Crystal record: KLaNb2O6 (P4/mmm)

This crystal was modelled from KLaTi2O6 (Cm; itself made from BaTiO3 by substitution) by replacing Ti by Nb.

Structure relaxed by PBE in the program VASP. Relaxed separately: the machine-learned potential SevenNet-l3i5.

Computing times, on virtual CPUs of a shared server
Method | k-points | One run
PBE (VASP) | 4×9×9 | 4 min on 2 CPUs
SevenNet-l3i5 | n/a | 1.2 s on 1 CPU
One run is the wall time to compute the 10-atom cell from scratch, at fixed geometry with those k-points, plus any analysis of its bands, orbitals and charges, which differs between methods.

A machine-learned potential finds that this structure, once disturbed, distorts and gains at least 7 meV per atom. The density of states is a broadened average over interpolated bands, and can be 20% or more from the value at the Fermi level itself.

Method | Formation energy (eV/atom) | Volume per atom (Å³) | Bulk modulus (GPa) | Density of states at E_F (states/eV per atom)
PBE | −2.770 | 13.32 | n/a | 0.29
SevenNet-l3i5 | −2.671 | 13.63 | 167 | n/a

It has no band gap in PBE, and the states at the Fermi level are mainly Nb d.

At 0 K, SevenNet-l3i5 finds a vibration that is very soft or unstable.

{"space_group": "P4/mmm (No. 123)", "abc_angstrom": [4.07, 4.07, 8.042], "angles": [90, 90, 90], "sites": [["O", "4i", 0, 0.5, 0.2304], ["O", "1b", 0, 0, 0.5], ["O", "1a", 0, 0, 0], ["K", "1d", 0.5, 0.5, 0.5], ["Nb", "2g", 0, 0, 0.2512], ["La", "1c", 0.5, 0.5, 0]]}